Relaxed structures: MoCo3Si5

In MoCo3Si5, one Co atom in 12 (next to 8 Si) was replaced by Ni, Ru or Ir. All runs used one cell of 36 atoms, in which the atoms and the lattice relaxed.

MoCo3Si5 (started in I-4m2), relaxed in N12 (VASP):
{"group": "C2", "cell": {"a": 5.347, "b": 5.348, "c": 8.579, "beta": 108.15}, "sites": [["Co", "2a", 0, 0.4999, 0], ["Co", "4c", 0.1657, 0, 0.3313], ["Mo", "2b", 0, 0.75, 0.5], ["Si", "2b", 0, 0.25, 0.5], ["Si", "4c", 0.1673, 0.7501, 0.8348], ["Si", "4c", 0.1704, 0.2499, 0.8409]]}

Ni substituting for Co (next to 8 Si) in MoCo3Si5 (I-4m2), 1 in 12, relaxed in r2SCAN (our DFT code):
36
Lattice="0.0017 -7.6092 -0.0004 7.6092 -0.0017 0.0004 -1.9014 -1.9014 8.1585" pbc="T T T"
Co 1.904 -5.708 0
Co 1.904 -1.902 0.005
Ni 5.707 -1.903 0
Si 1.904 -7.602 1.298
Si 5.709 -7.586 1.312
Si 0.007 -5.707 1.339
Si 3.8 -5.708 1.338
Si 1.904 -3.813 1.294
Si 5.708 -3.832 1.308
Si 3.782 -1.902 1.349
Si 0.024 -1.901 1.35
Co -0.003 -7.61 2.718
Co 3.811 -7.611 2.717
Co -0.004 -3.803 2.712
Co 3.81 -3.804 2.71
Si 1.904 -7.609 4.079
Si 5.709 -7.61 4.092
Mo 0.001 -5.706 4.079
Mo 3.807 -5.706 4.075
Si 1.903 -3.805 4.066
Si 5.708 -3.805 4.079
Mo -0.001 -1.903 4.084
Mo 3.807 -1.905 4.079
Co 1.905 -5.702 5.44
Co 5.707 -5.703 5.446
Co 1.904 -1.907 5.441
Co 5.706 -1.908 5.449
Si 0.002 -5.712 6.819
Si 3.805 -5.731 6.808
Si 1.879 -3.805 6.846
Si 0.001 -1.896 6.821
Si 3.804 -1.88 6.81
Si 1.897 -7.61 6.86
Si 5.717 -7.61 6.865
Si 5.734 -3.806 6.851
Co 3.806 -7.611 8.154

Ni substituting for Co (next to 8 Si) in MoCo3Si5 (I-4m2), 1 in 12, relaxed in PBEsol (our DFT code):
36
Lattice="0.0017 -7.5942 -0.0005 7.5942 -0.0017 0.0005 -1.8975 -1.8975 8.1491" pbc="T T T"
Co 1.901 -5.697 0
Co 1.9 -1.898 0.005
Ni 5.695 -1.899 0
Si 1.901 -7.587 1.296
Si 5.698 -7.571 1.311
Si 0.006 -5.696 1.344
Si 3.793 -5.697 1.343
Si 1.9 -3.805 1.292
Si 5.697 -3.823 1.306
Si 0.023 -1.897 1.355
Si 3.775 -1.898 1.355
Co -0.003 -7.595 2.713
Co 3.803 -7.596 2.713
Co -0.003 -3.796 2.707
Co 3.803 -3.797 2.706
Si 1.9 -7.594 4.074
Si 5.697 -7.595 4.087
Mo 0.001 -5.694 4.074
Mo 3.799 -5.694 4.071
Si 1.9 -3.797 4.062
Si 5.697 -3.798 4.075
Mo -0.001 -1.899 4.079
Mo 3.8 -1.901 4.075
Co 1.901 -5.691 5.435
Co 5.696 -5.692 5.442
Co 1.9 -1.903 5.436
Co 5.695 -1.904 5.444
Si 0.002 -5.7 6.805
Si 3.798 -5.719 6.794
Si 1.876 -3.797 6.839
Si 5.722 -3.798 6.843
Si 0.002 -1.893 6.806
Si 3.797 -1.876 6.795
Si 1.893 -7.594 6.852
Si 5.706 -7.595 6.857
Co 3.798 -7.596 8.144

Ni substituting for Co (next to 8 Si) in MoCo3Si5 (I-4m2), 1 in 12, relaxed in N12 (VASP):
36
Lattice="0.002 -7.5714 -0.0008 7.5714 -0.002 0.0008 -1.8915 -1.8915 8.1461" pbc="T T T"
Co 1.895 -5.68 0
Co 1.895 -1.892 0.006
Ni 5.678 -1.893 0
Si 1.895 -7.564 1.298
Si 5.681 -7.549 1.31
Si 0.006 -5.679 1.346
Si 3.782 -5.68 1.345
Si 1.895 -3.794 1.292
Si 5.68 -3.812 1.305
Si 0.022 -1.891 1.357
Si 3.765 -1.892 1.356
Co -0.003 -7.572 2.701
Co 3.793 -7.573 2.702
Co -0.004 -3.784 2.695
Co 3.792 -3.785 2.693
Si 1.895 -7.572 4.073
Si 5.681 -7.572 4.088
Mo 0.001 -5.677 4.073
Mo 3.789 -5.677 4.069
Si 1.894 -3.785 4.058
Si 5.68 -3.787 4.073
Mo -0.001 -1.893 4.078
Mo 3.789 -1.895 4.073
Co 1.895 -5.674 5.444
Co 1.894 -1.898 5.444
Co 5.679 -5.675 5.452
Co 5.678 -1.899 5.454
Si 1.888 -7.572 6.848
Si 0.003 -5.682 6.8
Si 3.786 -5.7 6.789
Si 1.871 -3.786 6.836
Si 5.705 -3.787 6.842
Si 0.002 -1.887 6.801
Si 3.785 -1.872 6.791
Si 5.689 -7.573 6.854
Co 3.787 -7.573 8.14

Ni substituting for Co (next to 8 Si) in MoCo3Si5 (I-4m2), 1 in 12, relaxed in HSE06 (our DFT code):
36
Lattice="0.0016 -7.5573 0 7.5573 -0.0016 0 -1.889 -1.889 8.1742" pbc="T T T"
Co 1.891 -5.669 0
Co 1.891 -1.889 0.005
Ni 5.668 -1.89 0
Si 1.891 -7.549 1.31
Si 5.67 -7.532 1.326
Si 1.89 -3.788 1.306
Si 5.669 -3.807 1.321
Si 0.008 -5.669 1.355
Si 3.774 -5.67 1.353
Si 0.025 -1.889 1.368
Si 3.755 -1.889 1.367
Co -0.004 -7.558 2.735
Co 3.785 -7.559 2.734
Co -0.004 -3.778 2.729
Co 3.784 -3.778 2.727
Si 1.891 -7.558 4.087
Si 5.669 -7.559 4.102
Mo 0 -5.667 4.087
Mo 3.78 -5.667 4.081
Si 1.89 -3.779 4.072
Si 5.668 -3.779 4.087
Mo -0.001 -1.89 4.093
Mo 3.78 -1.891 4.087
Co 1.891 -5.663 5.439
Co 5.668 -5.664 5.445
Co 1.89 -1.894 5.44
Co 5.667 -1.895 5.448
Si 0.002 -5.675 6.819
Si 3.779 -5.694 6.806
Si 1.864 -3.779 6.848
Si 0.001 -1.883 6.821
Si 3.778 -1.866 6.808
Si 1.882 -7.558 6.864
Si 5.678 -7.559 6.869
Si 5.696 -3.78 6.853
Co 3.78 -7.559 8.169

Ru substituting for Co (next to 8 Si) in MoCo3Si5 (I-4m2), 1 in 12, relaxed in r2SCAN (our DFT code):
36
Lattice="-0.001 -7.6215 0.0014 7.6215 0.001 -0.0014 -1.9071 -1.9071 8.243" pbc="T T T"
Co 1.901 -5.712 0.001
Co 5.719 -5.703 0.007
Ru 5.725 -1.913 -0.001
Si 1.902 -7.613 1.297
Si 3.795 -5.71 1.349
Si 1.902 -3.819 1.308
Si 5.717 -7.551 1.371
Si 0.014 -5.712 1.358
Si 5.716 -3.874 1.397
Si 0.067 -1.912 1.427
Si 3.741 -1.914 1.407
Co 3.798 -7.613 2.74
Co 0.011 -7.612 2.756
Co 0.012 -3.822 2.775
Co 3.797 -3.821 2.772
Si 1.907 -7.625 4.122
Si 5.713 -7.624 4.098
Mo 0.006 -5.725 4.122
Mo 3.802 -5.727 4.112
Si 1.907 -3.81 4.145
Si 5.713 -3.809 4.121
Mo 0.009 -1.899 4.131
Mo 3.801 -1.897 4.121
Co 1.894 -5.729 5.488
Co 5.725 -5.729 5.468
Co 1.895 -1.895 5.503
Co 5.725 -1.893 5.469
Si 3.815 -5.785 6.816
Si 5.778 -3.812 6.845
Si 3.818 -1.836 6.834
Si 1.895 -7.62 6.947
Si 5.722 -7.619 6.936
Si -0.007 -5.732 6.887
Si 1.834 -3.814 6.872
Si -0.007 -1.892 6.894
Co -0.015 -3.816 8.236

Ru substituting for Co (next to 8 Si) in MoCo3Si5 (I-4m2), 1 in 12, relaxed in PBEsol (our DFT code):
36
Lattice="-0.0013 -7.6044 0.0012 7.6044 0.0013 -0.0012 -1.9027 -1.9027 8.234" pbc="T T T"
Co 1.896 -5.699 0.001
Co 5.706 -5.692 0.005
Ru 5.71 -1.907 -0.001
Si 1.897 -7.597 1.297
Si 1.898 -3.81 1.307
Si 5.704 -7.535 1.37
Si 0.014 -5.699 1.362
Si 3.787 -5.697 1.354
Si 5.703 -3.865 1.392
Si 0.064 -1.907 1.43
Si 3.734 -1.91 1.413
Co 3.789 -7.595 2.736
Co 0.011 -7.594 2.753
Co 0.012 -3.814 2.77
Co 3.789 -3.813 2.768
Si 1.903 -7.608 4.118
Si 5.7 -7.607 4.096
Mo 0.006 -5.711 4.118
Mo 3.794 -5.714 4.108
Si 1.903 -3.801 4.138
Si 5.7 -3.8 4.116
Mo 0.009 -1.895 4.126
Mo 3.792 -1.892 4.116
Co 1.889 -5.717 5.483
Co 5.713 -5.716 5.464
Co 1.89 -1.89 5.498
Co 5.713 -1.888 5.465
Si 3.805 -5.769 6.804
Si 5.765 -3.803 6.841
Si 3.81 -1.834 6.819
Si 1.891 -7.603 6.938
Si 5.709 -7.602 6.927
Si -0.006 -5.719 6.873
Si 1.831 -3.806 6.864
Si -0.007 -1.888 6.88
Co -0.013 -3.807 8.229

Ru substituting for Co (next to 8 Si) in MoCo3Si5 (I-4m2), 1 in 12, relaxed in N12 (VASP):
36
Lattice="-0.0011 -7.5735 0.0009 7.5735 0.0011 -0.0009 -1.8946 -1.8946 8.243" pbc="T T T"
Co 1.888 -5.675 0
Co 5.684 -5.667 0.006
Ru 5.69 -1.903 0
Si 1.889 -7.567 1.301
Si 1.891 -3.793 1.313
Si 5.683 -7.508 1.371
Si 0.013 -5.676 1.369
Si 3.772 -5.673 1.36
Si 5.679 -3.848 1.397
Si 0.062 -1.897 1.436
Si 3.723 -1.903 1.417
Co 0.013 -7.562 2.746
Co 3.773 -7.563 2.725
Co 0.013 -3.798 2.763
Co 3.772 -3.797 2.762
Si 1.895 -7.577 4.122
Si 5.676 -7.577 4.099
Mo 0.005 -5.687 4.122
Mo 3.779 -5.692 4.113
Si 1.896 -3.785 4.144
Si 5.676 -3.784 4.121
Mo 0.011 -1.888 4.13
Mo 3.776 -1.883 4.121
Co 1.88 -5.695 5.498
Co 5.69 -5.694 5.48
Co 1.883 -1.881 5.518
Co 5.69 -1.879 5.48
Si 3.789 -5.743 6.807
Si 5.741 -3.787 6.845
Si 3.795 -1.83 6.826
Si 1.885 -7.571 6.943
Si 5.685 -7.571 6.93
Si -0.006 -5.695 6.875
Si 1.827 -3.791 6.872
Si -0.008 -1.881 6.883
Co -0.014 -3.792 8.237

Ru substituting for Co (next to 8 Si) in MoCo3Si5 (I-4m2), 1 in 12, relaxed in HSE06 (our DFT code):
36
Lattice="0.0001 -7.546 -0.0001 7.546 -0.0001 0.0001 -1.8863 -1.8863 8.3107" pbc="T T T"
Co 1.881 -5.654 0
Co 5.664 -5.643 0.009
Ru 5.675 -1.902 0
Si 1.882 -7.541 1.325
Si 1.886 -3.779 1.34
Si 5.666 -7.488 1.397
Si 0.013 -5.658 1.395
Si 3.759 -5.653 1.385
Si 5.658 -3.829 1.434
Si 3.715 -1.896 1.442
Si 0.057 -1.887 1.468
Co 0.016 -7.533 2.795
Co 3.759 -7.536 2.774
Co 0.016 -3.784 2.813
Co 3.758 -3.784 2.815
Si 5.657 -7.548 4.123
Mo 3.767 -5.67 4.146
Si 1.89 -7.549 4.155
Mo 0.006 -5.665 4.155
Si 1.889 -3.771 4.188
Si 5.658 -3.772 4.155
Mo 0.01 -1.88 4.165
Mo 3.764 -1.877 4.155
Co 1.874 -5.675 5.516
Co 5.671 -5.676 5.498
Co 1.877 -1.872 5.537
Co 5.67 -1.872 5.496
Si 3.774 -5.716 6.843
Si -0.002 -5.673 6.916
Si 1.828 -3.779 6.913
Si 5.716 -3.772 6.877
Si -0.007 -1.873 6.926
Si 3.782 -1.828 6.869
Si 1.881 -7.541 6.985
Si 5.666 -7.545 6.97
Co -0.016 -3.778 8.301

Ir substituting for Co (next to 8 Si) in MoCo3Si5 (I-4m2), 1 in 12, relaxed in r2SCAN (our DFT code):
36
Lattice="-0.0006 -7.6261 0.0003 7.6261 0.0006 -0.0003 -1.907 -1.907 8.2459" pbc="T T T"
Co 1.903 -5.717 0
Co 5.722 -5.715 0.005
Ir 5.724 -1.91 0
Si 1.905 -7.615 1.297
Si 3.795 -5.717 1.35
Si 1.904 -3.824 1.304
Si 5.721 -7.54 1.39
Si 0.017 -5.716 1.355
Si 5.72 -3.897 1.401
Si 0.086 -1.91 1.429
Si 3.727 -1.911 1.42
Co 3.802 -7.616 2.749
Co 0.01 -7.616 2.761
Co 0.01 -3.823 2.772
Co 3.801 -3.823 2.77
Si 1.908 -7.628 4.123
Si 5.717 -7.628 4.106
Mo 0.006 -5.726 4.123
Mo 3.806 -5.726 4.116
Si 1.908 -3.811 4.14
Si 5.717 -3.811 4.123
Mo 0.006 -1.9 4.13
Mo 3.806 -1.9 4.123
Co 1.895 -5.731 5.486
Co 5.729 -5.73 5.474
Co 1.896 -1.896 5.497
Co 5.73 -1.895 5.475
Si 3.815 -5.806 6.817
Si 5.804 -3.814 6.845
Si 3.818 -1.82 6.825
Si 1.894 -7.625 6.949
Si 5.73 -7.623 6.942
Si -0.004 -5.737 6.891
Si 1.82 -3.815 6.856
Si -0.003 -1.89 6.896
Co -0.004 -3.816 8.24

Ir substituting for Co (next to 8 Si) in MoCo3Si5 (I-4m2), 1 in 12, relaxed in PBEsol (our DFT code):
36
Lattice="-0.0007 -7.6122 0.0003 7.6122 0.0007 -0.0003 -1.9035 -1.9035 8.2314" pbc="T T T"
Co 1.9 -5.706 0
Co 5.711 -5.705 0.004
Ir 5.713 -1.907 0
Si 1.901 -7.601 1.296
Si 1.9 -3.818 1.303
Si 5.71 -7.526 1.386
Si 0.017 -5.706 1.359
Si 3.788 -5.706 1.353
Si 5.71 -3.891 1.396
Si 0.086 -1.906 1.431
Si 3.72 -1.908 1.423
Co 3.794 -7.602 2.743
Co 0.01 -7.601 2.754
Co 0.01 -3.817 2.765
Co 3.794 -3.817 2.764
Si 1.904 -7.614 4.116
Si 5.706 -7.614 4.101
Mo 0.005 -5.715 4.116
Mo 3.799 -5.716 4.109
Si 1.905 -3.804 4.13
Si 5.706 -3.803 4.116
Mo 0.006 -1.897 4.123
Mo 3.799 -1.896 4.116
Co 1.891 -5.72 5.478
Co 5.719 -5.719 5.466
Co 1.892 -1.892 5.489
Co 5.72 -1.891 5.468
Si 3.808 -5.795 6.8
Si 1.817 -3.808 6.845
Si 5.794 -3.807 6.835
Si 3.811 -1.817 6.808
Si 1.891 -7.611 6.935
Si 5.72 -7.609 6.929
Si -0.004 -5.727 6.873
Si -0.003 -1.886 6.878
Co -0.004 -3.809 8.228

Ir substituting for Co (next to 8 Si) in MoCo3Si5 (I-4m2), 1 in 12, relaxed in N12 (VASP):
36
Lattice="-0.0008 -7.585 0 7.585 0.0008 0 -1.8964 -1.8964 8.2275" pbc="T T T"
Co 1.893 -5.686 0
Co 5.691 -5.685 0.004
Ir 5.693 -1.9 0
Si 1.894 -7.576 1.298
Si 1.894 -3.802 1.305
Si 5.69 -7.504 1.382
Si 0.015 -5.686 1.361
Si 3.776 -5.685 1.356
Si 5.689 -3.873 1.392
Si 0.081 -1.898 1.429
Si 3.712 -1.9 1.421
Co 0.011 -7.574 2.741
Co 3.78 -7.574 2.729
Co 0.011 -3.803 2.751
Co 3.78 -3.802 2.751
Si 1.898 -7.587 4.114
Si 5.686 -7.587 4.1
Mo 0.004 -5.693 4.114
Mo 3.786 -5.695 4.108
Si 1.898 -3.79 4.128
Si 5.685 -3.789 4.114
Mo 0.007 -1.891 4.119
Mo 3.786 -1.889 4.114
Co 1.884 -5.701 5.486
Co 5.698 -5.699 5.476
Co 1.885 -1.885 5.498
Co 5.699 -1.884 5.476
Si 3.794 -5.77 6.799
Si 1.815 -3.795 6.845
Si 5.769 -3.793 6.836
Si 3.797 -1.815 6.806
Si 1.887 -7.584 6.929
Si 5.697 -7.582 6.922
Si -0.004 -5.704 6.866
Si -0.004 -1.881 6.871
Co -0.003 -3.795 8.224

Ir substituting for Co (next to 8 Si) in MoCo3Si5 (I-4m2), 1 in 12, relaxed in HSE06 (our DFT code):
36
Lattice="-0.0004 -7.5723 0.0001 7.5723 0.0004 -0.0001 -1.8933 -1.8933 8.2659" pbc="T T T"
Co 1.89 -5.676 0
Co 5.682 -5.675 0.007
Ir 5.683 -1.897 0
Si 1.891 -7.562 1.311
Si 1.891 -3.797 1.318
Si 5.681 -7.49 1.406
Si 0.018 -5.677 1.373
Si 3.768 -5.676 1.367
Si 5.68 -3.867 1.417
Si 0.083 -1.895 1.447
Si 3.703 -1.897 1.439
Co 0.012 -7.561 2.78
Co 3.774 -7.561 2.768
Co 0.011 -3.797 2.791
Co 3.774 -3.797 2.791
Si 1.895 -7.574 4.133
Si 5.676 -7.573 4.115
Mo 0.005 -5.685 4.133
Mo 3.78 -5.685 4.126
Si 5.677 -3.784 4.133
Mo 0.006 -1.887 4.139
Mo 3.78 -1.887 4.133
Si 1.894 -3.784 4.151
Co 1.882 -5.691 5.486
Co 5.69 -5.691 5.475
Co 1.882 -1.881 5.498
Co 5.69 -1.881 5.475
Si 3.788 -5.762 6.819
Si 5.76 -3.787 6.849
Si 3.79 -1.81 6.827
Si 5.689 -7.57 6.948
Si -0.003 -5.697 6.893
Si 1.811 -3.788 6.86
Si -0.003 -1.875 6.899
Si 1.882 -7.571 6.955
Co -0.004 -3.789 8.259
